Relaxed structures: Ca3SeC3

A uniaxial stress strained Ca3SeC3 along [0001]. Positive strain is tensile. Indices refer to the conventional cell of the ordered crystal (P-6m2). The atoms and the rest of the lattice relaxed, so that the only stress is the imposed one.

Ca3SeC3 (P-6m2), relaxed in SG4 (VASP):
{"group": "P-6m2", "cell": {"a": 4.042, "c": 9.166}, "sites": [["C", "1e", "2/3", "1/3", 0], ["C", "2i", "2/3", "1/3", 0.1453], ["Ca", "1a", 0, 0, 0], ["Ca", "2h", "1/3", "2/3", 0.305], ["Se", "1b", 0, 0, 0.5]]}

Ca3SeC3 (P-6m2), relaxed in WC (Quantum ESPRESSO):
{"group": "P-6m2", "cell": {"a": 4.041, "c": 9.166}, "sites": [["C", "1e", "2/3", "1/3", 0], ["C", "2i", "2/3", "1/3", 0.1458], ["Ca", "1a", 0, 0, 0], ["Ca", "2h", "1/3", "2/3", 0.3053], ["Se", "1b", 0, 0, 0.5]]}

Ca3SeC3 (P-6m2), relaxed in B3LYP (our DFT code):
{"group": "P-6m2", "cell": {"a": 4.115, "c": 9.311}, "sites": [["C", "1e", "2/3", "1/3", 0], ["C", "2i", "2/3", "1/3", 0.1421], ["Ca", "1a", 0, 0, 0], ["Ca", "2h", "1/3", "2/3", 0.305], ["Se", "1b", 0, 0, 0.5]]}

Ca3SeC3 (P-6m2), relaxed in rev-vdW-DF2 (CP2K):
{"group": "P-6m2", "cell": {"a": 4.073, "c": 9.239}, "sites": [["C", "1e", "2/3", "1/3", 0], ["C", "2i", "2/3", "1/3", 0.145], ["Ca", "1a", 0, 0, 0], ["Ca", "2h", "1/3", "2/3", 0.3053], ["Se", "1b", 0, 0, 0.5]]}

Ca3SeC3 (P-6m2), -0.75% uniaxial strain along [0001], relaxed in HSE06 (our DFT code):
{"group": "P-6m2", "cell": {"a": 4.082, "c": 9.172}, "sites": [["C", "1e", "2/3", "1/3", 0], ["C", "2i", "2/3", "1/3", 0.1443], ["Ca", "1a", 0, 0, 0], ["Ca", "2h", "1/3", "2/3", 0.3052], ["Se", "1b", 0, 0, 0.5]]}

Ca3SeC3 (P-6m2), -0.75% uniaxial strain along [0001], relaxed in PBEsol (GPAW):
{"group": "P-6m2", "cell": {"a": 4.044, "c": 9.091}, "sites": [["C", "1e", "2/3", "1/3", 0], ["C", "2i", "2/3", "1/3", 0.1467], ["Ca", "1a", 0, 0, 0], ["Ca", "2h", "1/3", "2/3", 0.3054], ["Se", "1b", 0, 0, 0.5]]}

Ca3SeC3 (P-6m2), -0.75% uniaxial strain along [0001], relaxed in r2SCAN (our DFT code):
{"group": "P-6m2", "cell": {"a": 4.079, "c": 9.167}, "sites": [["C", "1e", "2/3", "1/3", 0], ["C", "2i", "2/3", "1/3", 0.1449], ["Ca", "1a", 0, 0, 0], ["Ca", "2h", "1/3", "2/3", 0.3054], ["Se", "1b", 0, 0, 0.5]]}

Ca3SeC3 (P-6m2), -0.75% uniaxial strain along [0001], relaxed in SG4 (VASP):
{"group": "P-6m2", "cell": {"a": 4.046, "c": 9.097}, "sites": [["C", "1e", "2/3", "1/3", 0], ["C", "2i", "2/3", "1/3", 0.1464], ["Ca", "1a", 0, 0, 0], ["Ca", "2h", "1/3", "2/3", 0.3052], ["Se", "1b", 0, 0, 0.5]]}

Ca3SeC3 (P-6m2), -0.75% uniaxial strain along [0001], relaxed in B3LYP (our DFT code):
{"group": "P-6m2", "cell": {"a": 4.118, "c": 9.241}, "sites": [["C", "1e", "2/3", "1/3", 0], ["C", "2i", "2/3", "1/3", 0.1431], ["Ca", "1a", 0, 0, 0], ["Ca", "2h", "1/3", "2/3", 0.3051], ["Se", "1b", 0, 0, 0.5]]}

Ca3SeC3 (P-6m2), -0.75% uniaxial strain along [0001], relaxed in rev-vdW-DF2 (CP2K):
{"group": "P-6m2", "cell": {"a": 4.076, "c": 9.169}, "sites": [["C", "1e", "2/3", "1/3", 0], ["C", "2i", "2/3", "1/3", 0.146], ["Ca", "1a", 0, 0, 0], ["Ca", "2h", "1/3", "2/3", 0.3054], ["Se", "1b", 0, 0, 0.5]]}

Ca3SeC3 (P-6m2), -1.5% uniaxial strain along [0001], relaxed in HSE06 (our DFT code):
{"group": "P-6m2", "cell": {"a": 4.086, "c": 9.103}, "sites": [["C", "1e", "2/3", "1/3", 0], ["C", "2i", "2/3", "1/3", 0.1453], ["Ca", "1a", 0, 0, 0], ["Ca", "2h", "1/3", "2/3", 0.3053], ["Se", "1b", 0, 0, 0.5]]}

Ca3SeC3 (P-6m2), -1.5% uniaxial strain along [0001], relaxed in PBEsol (GPAW):
{"group": "P-6m2", "cell": {"a": 4.048, "c": 9.022}, "sites": [["C", "1e", "2/3", "1/3", 0], ["C", "2i", "2/3", "1/3", 0.1477], ["Ca", "1a", 0, 0, 0], ["Ca", "2h", "1/3", "2/3", 0.3055], ["Se", "1b", 0, 0, 0.5]]}

Ca3SeC3 (P-6m2), -1.5% uniaxial strain along [0001], relaxed in r2SCAN (our DFT code):
{"group": "P-6m2", "cell": {"a": 4.083, "c": 9.098}, "sites": [["C", "1e", "2/3", "1/3", 0], ["C", "2i", "2/3", "1/3", 0.1459], ["Ca", "1a", 0, 0, 0], ["Ca", "2h", "1/3", "2/3", 0.3055], ["Se", "1b", 0, 0, 0.5]]}

Ca3SeC3 (P-6m2), -1.5% uniaxial strain along [0001], relaxed in SG4 (VASP):
{"group": "P-6m2", "cell": {"a": 4.05, "c": 9.029}, "sites": [["C", "1e", "2/3", "1/3", 0], ["C", "2i", "2/3", "1/3", 0.1474], ["Ca", "1a", 0, 0, 0], ["Ca", "2h", "1/3", "2/3", 0.3053], ["Se", "1b", 0, 0, 0.5]]}

Ca3SeC3 (P-6m2), -1.5% uniaxial strain along [0001], relaxed in B3LYP (our DFT code):
{"group": "P-6m2", "cell": {"a": 4.122, "c": 9.171}, "sites": [["C", "1e", "2/3", "1/3", 0], ["C", "2i", "2/3", "1/3", 0.1441], ["Ca", "1a", 0, 0, 0], ["Ca", "2h", "1/3", "2/3", 0.3053], ["Se", "1b", 0, 0, 0.5]]}

Ca3SeC3 (P-6m2), -1.5% uniaxial strain along [0001], relaxed in rev-vdW-DF2 (CP2K):
{"group": "P-6m2", "cell": {"a": 4.08, "c": 9.1}, "sites": [["C", "1e", "2/3", "1/3", 0], ["C", "2i", "2/3", "1/3", 0.147], ["Ca", "1a", 0, 0, 0], ["Ca", "2h", "1/3", "2/3", 0.3055], ["Se", "1b", 0, 0, 0.5]]}

Ca3SeC3 (P-6m2), -2.25% uniaxial strain along [0001], relaxed in HSE06 (our DFT code):
{"group": "P-6m2", "cell": {"a": 4.09, "c": 9.033}, "sites": [["C", "1e", "2/3", "1/3", 0], ["C", "2i", "2/3", "1/3", 0.1463], ["Ca", "1a", 0, 0, 0], ["Ca", "2h", "1/3", "2/3", 0.3054], ["Se", "1b", 0, 0, 0.5]]}

Ca3SeC3 (P-6m2), -2.25% uniaxial strain along [0001], relaxed in PBEsol (GPAW):
{"group": "P-6m2", "cell": {"a": 4.052, "c": 8.954}, "sites": [["C", "1e", "2/3", "1/3", 0], ["C", "2i", "2/3", "1/3", 0.1488], ["Ca", "1a", 0, 0, 0], ["Ca", "2h", "1/3", "2/3", 0.3056], ["Se", "1b", 0, 0, 0.5]]}

Ca3SeC3 (P-6m2), -2.25% uniaxial strain along [0001], relaxed in r2SCAN (our DFT code):
{"group": "P-6m2", "cell": {"a": 4.087, "c": 9.029}, "sites": [["C", "1e", "2/3", "1/3", 0], ["C", "2i", "2/3", "1/3", 0.1469], ["Ca", "1a", 0, 0, 0], ["Ca", "2h", "1/3", "2/3", 0.3056], ["Se", "1b", 0, 0, 0.5]]}

Ca3SeC3 (P-6m2), -2.25% uniaxial strain along [0001], relaxed in SG4 (VASP):
{"group": "P-6m2", "cell": {"a": 4.054, "c": 8.96}, "sites": [["C", "1e", "2/3", "1/3", 0], ["C", "2i", "2/3", "1/3", 0.1485], ["Ca", "1a", 0, 0, 0], ["Ca", "2h", "1/3", "2/3", 0.3054], ["Se", "1b", 0, 0, 0.5]]}

Ca3SeC3 (P-6m2), -2.25% uniaxial strain along [0001], relaxed in WC (Quantum ESPRESSO):
{"group": "P-6m2", "cell": {"a": 4.053, "c": 8.959}, "sites": [["C", "1e", "2/3", "1/3", 0], ["C", "2i", "2/3", "1/3", 0.1489], ["Ca", "1a", 0, 0, 0], ["Ca", "2h", "1/3", "2/3", 0.3057], ["Se", "1b", 0, 0, 0.5]]}

Ca3SeC3 (P-6m2), -2.25% uniaxial strain along [0001], relaxed in B3LYP (our DFT code):
{"group": "P-6m2", "cell": {"a": 4.125, "c": 9.101}, "sites": [["C", "1e", "2/3", "1/3", 0], ["C", "2i", "2/3", "1/3", 0.1451], ["Ca", "1a", 0, 0, 0], ["Ca", "2h", "1/3", "2/3", 0.3054], ["Se", "1b", 0, 0, 0.5]]}

Ca3SeC3 (P-6m2), -2.25% uniaxial strain along [0001], relaxed in rev-vdW-DF2 (CP2K):
{"group": "P-6m2", "cell": {"a": 4.084, "c": 9.031}, "sites": [["C", "1e", "2/3", "1/3", 0], ["C", "2i", "2/3", "1/3", 0.1481], ["Ca", "1a", 0, 0, 0], ["Ca", "2h", "1/3", "2/3", 0.3056], ["Se", "1b", 0, 0, 0.5]]}

Ca3SeC3 (P-6m2), -2.25% uniaxial strain along [0001], other dimensions held, relaxed in HSE06 (our DFT code):
{"group": "P-6m2", "cell": {"a": 4.079, "c": 9.033}, "sites": [["C", "1e", "2/3", "1/3", 0], ["C", "2i", "2/3", "1/3", 0.1463], ["Ca", "1a", 0, 0, 0], ["Ca", "2h", "1/3", "2/3", 0.3054], ["Se", "1b", 0, 0, 0.5]]}

Ca3SeC3 (P-6m2), -2.25% uniaxial strain along [0001], other dimensions held, relaxed in PBEsol (GPAW):
{"group": "P-6m2", "cell": {"a": 4.04, "c": 8.954}, "sites": [["C", "1e", "2/3", "1/3", 0], ["C", "2i", "2/3", "1/3", 0.1487], ["Ca", "1a", 0, 0, 0], ["Ca", "2h", "1/3", "2/3", 0.3056], ["Se", "1b", 0, 0, 0.5]]}

Ca3SeC3 (P-6m2), -2.25% uniaxial strain along [0001], other dimensions held, relaxed in r2SCAN (our DFT code):
{"group": "P-6m2", "cell": {"a": 4.076, "c": 9.029}, "sites": [["C", "1e", "2/3", "1/3", 0], ["C", "2i", "2/3", "1/3", 0.1469], ["Ca", "1a", 0, 0, 0], ["Ca", "2h", "1/3", "2/3", 0.3056], ["Se", "1b", 0, 0, 0.5]]}

Ca3SeC3 (P-6m2), -2.25% uniaxial strain along [0001], other dimensions held, relaxed in SG4 (VASP):
{"group": "P-6m2", "cell": {"a": 4.042, "c": 8.96}, "sites": [["C", "1e", "2/3", "1/3", 0], ["C", "2i", "2/3", "1/3", 0.1484], ["Ca", "1a", 0, 0, 0], ["Ca", "2h", "1/3", "2/3", 0.3053], ["Se", "1b", 0, 0, 0.5]]}

Ca3SeC3 (P-6m2), -2.25% uniaxial strain along [0001], other dimensions held, relaxed in B3LYP (our DFT code):
{"group": "P-6m2", "cell": {"a": 4.115, "c": 9.101}, "sites": [["C", "1e", "2/3", "1/3", 0], ["C", "2i", "2/3", "1/3", 0.1451], ["Ca", "1a", 0, 0, 0], ["Ca", "2h", "1/3", "2/3", 0.3054], ["Se", "1b", 0, 0, 0.5]]}

Ca3SeC3 (P-6m2), -2.25% uniaxial strain along [0001], other dimensions held, relaxed in rev-vdW-DF2 (CP2K):
{"group": "P-6m2", "cell": {"a": 4.073, "c": 9.031}, "sites": [["C", "1e", "2/3", "1/3", 0], ["C", "2i", "2/3", "1/3", 0.148], ["Ca", "1a", 0, 0, 0], ["Ca", "2h", "1/3", "2/3", 0.3055], ["Se", "1b", 0, 0, 0.5]]}
